Relaxed structures: Ga5Al2P4Sb3

One point defect at a time was put into Ga5Al2P4Sb3: Ga-on-P antisite (site 1 of 4); P vacancy (site 4 of 4); Al-on-Ga antisite (site 4 of 5). The perfect cell has 42 atoms. Its lattice was held, and the atoms relaxed.

Ga5Al2P4Sb3 (Cm), relaxed in r2SCAN:
{"group": "Cm", "cell": {"a": 7.05, "b": 4.071, "c": 23.495, "beta": 95.74}, "sites": [["Al", "2a", 0.2092, 0.5, 0.1275], ["Al", "2a", 0.3581, 0.5, 0.5745], ["Ga", "2a", 0.0777, 0.5, 0.7328], ["Ga", "2a", 0.1389, 0, 0.4166], ["Ga", "2a", 0.288, 0, 0.8641], ["Ga", "2a", 0.4285, 0, 0.2855], ["Ga", "2a", 0.4986, 0.5, 0.9958], ["P", "2a", 0.1054, 0, 0.3162], ["P", "2a", 0.1754, 0.5, 0.0264], ["P", "2a", 0.2544, 0, 0.7628], ["P", "2a", 0.4648, 0.5, 0.8945], ["Sb", "2a", 0.0398, 0.5, 0.6195], ["Sb", "2a", 0.3204, 0.5, 0.461], ["Sb", "2a", 0.3909, 0, 0.1726]]}

Ga5Al2P4Sb3 (Cm), relaxed in PBEsol:
{"group": "Cm", "cell": {"a": 7.026, "b": 4.057, "c": 23.437, "beta": 95.74}, "sites": [["Al", "2a", 0.1419, 0, 0.4255], ["Al", "2a", 0.291, 0, 0.873], ["Ga", "2a", 0.0015, 0, 0.0044], ["Ga", "2a", 0.0714, 0.5, 0.7142], ["Ga", "2a", 0.2118, 0.5, 0.1354], ["Ga", "2a", 0.3613, 0.5, 0.584], ["Ga", "2a", 0.422, 0, 0.2664], ["P", "2a", 0.0353, 0, 0.1057], ["P", "2a", 0.2455, 0.5, 0.2369], ["P", "2a", 0.3248, 0, 0.9742], ["P", "2a", 0.3948, 0.5, 0.6843], ["Sb", "2a", 0.109, 0.5, 0.8271], ["Sb", "2a", 0.1796, 0, 0.5389], ["Sb", "2a", 0.4601, 0, 0.3798]]}

A neutral Ga-on-P antisite (site 1 of 4) in Ga5Al2P4Sb3 (Cm), 42-atom cell, spin-polarized, relaxed in r2SCAN:
42
Lattice="0 -7.0504 0 -6.1058 3.5252 0 2.0353 -1.1751 -23.3772" pbc="T T T"
P 0.021 -7.042 -22.767
P -2.032 -3.547 -22.767
P -4.083 0.007 -22.77
Al 0.01 -7.049 -20.419
Al -2.031 -3.535 -20.419
Al -4.072 0.001 -20.422
Sb -4.061 -2.349 -19.342
Sb 0 -2.35 -19.342
Sb -2.032 1.166 -19.342
Ga 0.001 -2.351 -16.705
Ga -4.068 -2.35 -16.705
Ga -2.034 1.173 -16.705
P -4.069 -4.7 -15.991
P 0 -4.701 -15.991
P -2.033 -1.177 -15.988
Ga -4.07 -4.698 -13.645
Ga -0.002 -4.702 -13.645
Ga -2.032 -1.177 -13.643
Sb -2.035 -3.526 -12.597
Sb -4.07 0 -12.609
Sb 0.001 0 -12.597
Al -4.074 0.002 -9.958
Al -2.039 -3.523 -9.939
Al -0.003 0.003 -9.939
Sb 0.001 -2.351 -8.888
Sb -4.074 -2.341 -8.887
Sb -2.045 1.174 -8.887
Ga 0.002 -2.351 -6.215
Ga -4.074 -2.342 -6.214
Ga -2.044 1.174 -6.214
P -4.074 -4.685 -5.529
P -0.015 -4.705 -5.529
P -2.028 -1.179 -5.527
Ga -4.075 -4.654 -3.119
Ga -0.042 -4.72 -3.119
Ga -1.998 -1.197 -3.114
Ga -4.073 0.002 -2.561
P -0.002 -7.048 -2.502
P -2.039 -3.525 -2.502
Ga -2.033 -3.527 -0.156
Ga 0.003 -0.001 -0.156
Ga -4.064 -0.004 -0.024

A neutral Ga-on-P antisite (site 1 of 4) in Ga5Al2P4Sb3 (Cm), 42-atom cell, spin-polarized, relaxed in PBEsol (doubtful):
42
Lattice="0 -7.0263 0 -6.0849 3.5131 0 2.0283 -1.171 -23.32" pbc="T T T"
P 0.026 -7.019 -22.73
P -2.022 -3.539 -22.73
P -4.064 0.005 -22.739
Al 0.013 -7.025 -20.39
Al -2.023 -3.525 -20.39
Al -4.058 0.001 -20.396
Sb -4.044 -2.339 -19.286
Sb 0 -2.342 -19.287
Sb -2.025 1.158 -19.286
Ga -4.055 -2.34 -16.654
Ga 0 -2.342 -16.655
Ga -2.029 1.169 -16.654
P -4.057 -4.683 -15.959
P -0.001 -4.685 -15.959
P -2.027 -1.172 -15.954
Ga -4.055 -4.681 -13.617
Ga -0.002 -4.687 -13.617
Ga -2.023 -1.174 -13.614
Sb 0.002 -7.027 -12.562
Sb -2.027 -3.515 -12.562
Sb -4.056 0 -12.578
Al -2.032 -3.511 -9.912
Al -4.062 0.003 -9.937
Al -0.003 0.002 -9.912
Sb -4.06 -2.33 -8.846
Sb 0.003 -2.344 -8.845
Sb -2.041 1.168 -8.846
Ga -4.063 -2.33 -6.183
Ga 0 -2.342 -6.181
Ga -2.042 1.17 -6.183
P -4.062 -4.667 -5.509
P -0.018 -4.688 -5.509
P -2.025 -1.173 -5.503
Ga -0.045 -4.702 -3.106
Ga -4.064 -4.636 -3.106
Ga -1.993 -1.192 -3.095
Ga -4.064 0.004 -2.556
P -0.003 -7.022 -2.502
P -2.033 -3.513 -2.502
Ga 0.007 -7.029 -0.151
Ga -2.023 -3.518 -0.151
Ga -4.042 -0.008 -0.076

A neutral P vacancy (site 4 of 4) in Ga5Al2P4Sb3 (Cm), 42-atom cell, relaxed in r2SCAN:
41
Lattice="0 -7.0504 0 -6.1058 3.5252 0 2.0353 -1.1751 -23.3772" pbc="T T T"
Ga 0.018 -4.69 -23.247
Ga -2.053 -1.165 -23.246
Ga -4.071 2.329 -23.247
P -2.036 -3.525 -22.677
P 0 0 -22.677
Al -4.07 0 -21.902
Al 0.001 -7.05 -20.347
Al -2.035 -3.526 -20.347
Sb 0.276 -2.51 -19.51
Sb -4.07 -2.03 -19.509
Sb -2.312 1.014 -19.509
Ga 0.037 -2.372 -16.823
Ga -4.071 -2.306 -16.823
Ga -2.074 1.154 -16.823
P -4.071 -4.677 -16.063
P -0.021 -4.711 -16.063
P -2.016 -1.186 -16.063
Ga -4.07 -4.686 -13.7
Ga -0.012 -4.708 -13.7
Ga -2.022 -1.183 -13.7
Sb -2.035 -3.525 -12.606
Sb -4.07 0 -12.642
Sb 0 -0.001 -12.606
Al -2.034 -3.524 -9.92
Al -4.072 0.001 -9.946
Al 0 -0.002 -9.92
Sb 0.004 -2.353 -8.84
Sb -4.071 -2.344 -8.846
Sb -2.041 1.172 -8.846
Ga -4.07 -2.348 -6.154
Ga -2.037 1.174 -6.154
Ga 0.002 -2.351 -6.144
P -4.066 -4.697 -5.423
P -0.001 -4.706 -5.423
P -2.039 -1.173 -5.423
Ga -4.069 -4.7 -3.014
Ga 0 -4.702 -3.014
Ga -2.036 -1.175 -3.014
P -2.017 -3.515 -2.279
P -4.088 0.01 -2.28
P 0 -0.021 -2.279

A neutral P vacancy (site 4 of 4) in Ga5Al2P4Sb3 (Cm), 42-atom cell, relaxed in PBEsol:
41
Lattice="0 -7.0263 0 -6.0849 3.5131 0 2.0283 -1.171 -23.32" pbc="T T T"
Ga 0.023 -4.67 -23.18
Ga -2.052 -1.158 -23.18
Ga -4.057 2.315 -23.18
P -2.029 -3.513 -22.624
P 0 0.001 -22.624
Al -4.057 0 -21.845
Al 0.001 -7.026 -20.29
Al -2.029 -3.514 -20.29
Sb 0.308 -2.52 -19.473
Sb -4.056 -1.985 -19.472
Sb -2.338 0.991 -19.472
Ga 0.036 -2.363 -16.793
Ga -4.057 -2.299 -16.793
Ga -2.066 1.15 -16.793
P -4.058 -4.659 -16.039
P -0.022 -4.696 -16.039
P -2.009 -1.182 -16.039
Ga -4.056 -4.667 -13.68
Ga -0.014 -4.693 -13.68
Ga -2.013 -1.18 -13.68
Sb -2.027 -3.513 -12.578
Sb -4.056 0 -12.621
Sb 0 -0.001 -12.578
Al -2.026 -3.512 -9.899
Al -4.059 0.002 -9.931
Al 0 -0.002 -9.899
Sb -4.057 -2.334 -8.813
Sb 0.006 -2.345 -8.804
Sb -2.035 1.167 -8.813
Ga -4.056 -2.34 -6.129
Ga 0.002 -2.343 -6.116
Ga -2.03 1.17 -6.129
P -4.051 -4.68 -5.401
P -0.001 -4.691 -5.401
P -2.032 -1.169 -5.402
Ga -4.054 -4.683 -2.997
Ga 0.001 -4.687 -2.997
Ga -2.029 -1.171 -2.998
P -2.01 -3.503 -2.266
P -4.073 0.01 -2.267
P 0.001 -0.021 -2.266

A neutral Al-on-Ga antisite (site 4 of 5) in Ga5Al2P4Sb3 (Cm), 42-atom cell, relaxed in r2SCAN:
42
Lattice="0 -7.0504 0 -6.1058 3.5252 0 2.0353 -1.1751 -23.3772" pbc="T T T"
P -2.036 -3.525 -22.76
P -4.071 0.001 -22.76
P 0 0 -22.76
Al -2.037 -3.526 -20.398
Al -4.07 0.002 -20.398
Al 0.002 -0.001 -20.398
Sb -0.002 -2.352 -19.345
Sb -4.07 -2.348 -19.345
Sb -2.033 1.174 -19.345
Ga -0.006 -2.354 -16.707
Ga -4.071 -2.343 -16.707
Ga -2.029 1.172 -16.707
P 0 -4.7 -15.981
P -2.035 -1.175 -15.981
P -4.071 2.35 -16.01
Al -4.07 2.35 -13.659
Ga 0 -4.7 -13.629
Ga -2.035 -1.175 -13.629
Sb -2.034 -3.525 -12.592
Sb -4.07 -0.001 -12.592
Sb -0.001 0 -12.592
Al -2.033 -3.524 -9.942
Al -4.071 -0.003 -9.942
Al -0.003 0.002 -9.942
Sb -4.071 -2.352 -8.892
Sb 0.001 -2.349 -8.892
Sb -2.037 1.176 -8.892
Ga -4.07 -2.351 -6.246
Ga 0.001 -2.35 -6.246
Ga -2.035 1.175 -6.246
P 0 -4.7 -5.543
P -2.035 -1.175 -5.543
P -4.07 2.35 -5.542
Ga 0 -4.7 -3.176
Ga -2.035 -1.175 -3.176
Ga -4.071 2.35 -3.175
P -2.035 -3.525 -2.465
P -4.071 0 -2.465
P 0 0 -2.466
Ga -2.035 -3.525 -0.099
Ga -4.071 0 -0.099
Ga 0 0 -0.1

A neutral Al-on-Ga antisite (site 4 of 5) in Ga5Al2P4Sb3 (Cm), 42-atom cell, relaxed in PBEsol:
42
Lattice="0 -7.0263 0 -6.0849 3.5131 0 2.0283 -1.171 -23.32" pbc="T T T"
P -2.029 -3.513 -22.72
P -4.057 0.001 -22.72
P 0 0 -22.72
Al -2.03 -3.514 -20.362
Al -4.056 0.002 -20.362
Al 0.002 -0.001 -20.362
Sb -4.056 -2.34 -19.293
Sb -0.002 -2.343 -19.293
Sb -2.026 1.17 -19.293
Ga -4.057 -2.335 -16.662
Ga -0.006 -2.346 -16.662
Ga -2.022 1.167 -16.662
P 0 -4.684 -15.954
P -2.028 -1.171 -15.954
P -4.057 2.342 -15.987
Ga 0 -4.684 -13.611
Ga -2.028 -1.171 -13.611
Al -4.056 2.342 -13.641
Sb -2.026 -3.512 -12.559
Sb -4.056 -0.002 -12.559
Sb -0.001 0.001 -12.559
Al -2.026 -3.511 -9.917
Al -4.057 -0.003 -9.917
Al -0.003 0.002 -9.917
Sb -4.057 -2.344 -8.852
Sb 0.001 -2.341 -8.852
Sb -2.031 1.172 -8.852
Ga -4.056 -2.343 -6.21
Ga 0.001 -2.342 -6.21
Ga -2.028 1.171 -6.21
P 0.001 -4.684 -5.523
P -2.028 -1.171 -5.523
P -4.056 2.342 -5.522
Ga 0 -4.684 -3.157
Ga -2.029 -1.171 -3.157
Ga -4.057 2.342 -3.156
P -2.029 -3.513 -2.464
P -4.057 0 -2.464
P 0 0 -2.465
Ga -2.029 -3.513 -0.104
Ga -4.057 0 -0.104
Ga 0 0 -0.106
